Relaxed structures: TiTa5Pt2

One point defect at a time was put into TiTa5Pt2: Ta vacancy (next to 2 Ti); Pt vacancy; H interstitial. The perfect cell has 32 atoms. Its lattice was held, and the atoms relaxed.

A neutral Ta vacancy (next to 2 Ti) in TiTa5Pt2 (P-4m2), 32-atom cell, relaxed in r2SCAN:
{"group": "I-4m2", "cell": {"a": 10.309, "c": 10.212}, "sites": [["Pt", "8i", 0, 0.2509, 0.6269], ["Pt", "8i", 0, 0.251, 0.1283], ["Ta", "2a", 0, 0, 0], ["Ta", "4f", 0, 0.5, 0.5], ["Ta", "16j", 0.1248, 0.2504, 0.3775], ["Ta", "16j", 0.1257, 0.2468, 0.8753], ["Ti", "2c", 0, 0.5, 0.25], ["Ti", "2d", 0, 0.5, 0.75], ["Ti", "4e", 0, 0, 0.2657]]}

A neutral Ta vacancy (next to 2 Ti) in TiTa5Pt2 (P-4m2), 32-atom cell, relaxed in PBEsol:
{"group": "I-4m2", "cell": {"a": 10.255, "c": 10.146}, "sites": [["Pt", "8i", 0, 0.2507, 0.1284], ["Pt", "8i", 0, 0.2511, 0.6267], ["Ta", "2a", 0, 0, 0], ["Ta", "4f", 0, 0.5, 0.0001], ["Ta", "16j", 0.125, 0.2504, 0.3775], ["Ta", "16j", 0.1256, 0.2469, 0.8752], ["Ti", "2c", 0, 0.5, 0.25], ["Ti", "2d", 0, 0.5, 0.75], ["Ti", "4e", 0, 0, 0.2666]]}

A neutral Pt vacancy in TiTa5Pt2 (P-4m2), 32-atom cell, relaxed in r2SCAN:
{"group": "Imm2", "cell": {"a": 10.309, "b": 10.309, "c": 10.212}, "sites": [["Pt", "2a", 0, 0, 0.371], ["Pt", "2a", 0, 0, 0.8733], ["Pt", "2b", 0, 0.5, 0.8728], ["Pt", "8e", 0.2482, 0.2515, 0.1291], ["Ta", "4c", 0.2438, 0.5, 0.5006], ["Ta", "4c", 0.2482, 0, 0.5], ["Ta", "4d", 0, 0.1246, 0.123], ["Ta", "4d", 0, 0.1247, 0.6256], ["Ta", "4d", 0, 0.3739, 0.1262], ["Ta", "4d", 0, 0.3747, 0.6191], ["Ta", "8e", 0.1247, 0.2514, 0.8744], ["Ta", "8e", 0.125, 0.2528, 0.377], ["Ti", "4c", 0.2491, 0, 0.2506], ["Ti", "4c", 0.2497, 0, 0.7497]]}

A neutral Pt vacancy in TiTa5Pt2 (P-4m2), 32-atom cell, relaxed in PBEsol:
{"group": "Imm2", "cell": {"a": 10.255, "b": 10.255, "c": 10.146}, "sites": [["Pt", "2a", 0, 0, 0.3711], ["Pt", "2a", 0, 0, 0.8733], ["Pt", "2b", 0, 0.5, 0.8726], ["Pt", "8e", 0.2485, 0.2513, 0.1288], ["Ta", "4c", 0.2442, 0.5, 0.5006], ["Ta", "4c", 0.2483, 0, 0.4999], ["Ta", "4d", 0, 0.1248, 0.123], ["Ta", "4d", 0, 0.1249, 0.6257], ["Ta", "4d", 0, 0.3742, 0.1269], ["Ta", "4d", 0, 0.3747, 0.6194], ["Ta", "8e", 0.1248, 0.2515, 0.8746], ["Ta", "8e", 0.125, 0.2528, 0.3767], ["Ti", "4c", 0.2489, 0, 0.2503], ["Ti", "4c", 0.2498, 0, 0.7497]]}

A neutral H interstitial in TiTa5Pt2 (P-4m2), 32-atom cell, relaxed in r2SCAN:
{"group": "I-4m2", "cell": {"a": 10.309, "c": 10.212}, "sites": [["H", "2c", 0, 0.5, 0.25], ["Pt", "8i", 0, 0.2474, 0.6224], ["Pt", "8i", 0, 0.2499, 0.1224], ["Ta", "8h", 0.2498, 0.2502, 0.75], ["Ta", "8i", 0, 0.1246, 0.3733], ["Ta", "8i", 0, 0.125, 0.8759], ["Ta", "8i", 0, 0.3733, 0.383], ["Ta", "8i", 0, 0.3744, 0.8727], ["Ti", "8g", 0.2493, 0.2493, 0.5]]}

A neutral H interstitial in TiTa5Pt2 (P-4m2), 32-atom cell, relaxed in PBEsol:
{"group": "I-4m2", "cell": {"a": 10.255, "c": 10.146}, "sites": [["H", "2c", 0, 0.5, 0.25], ["Pt", "8i", 0, 0.2474, 0.6226], ["Pt", "8i", 0, 0.2501, 0.1225], ["Ta", "8h", 0.25, 0.25, 0.25], ["Ta", "8i", 0, 0.1245, 0.373], ["Ta", "8i", 0, 0.125, 0.8761], ["Ta", "8i", 0, 0.3731, 0.3833], ["Ta", "8i", 0, 0.3744, 0.8726], ["Ti", "8g", 0.2493, 0.2493, 0.5]]}
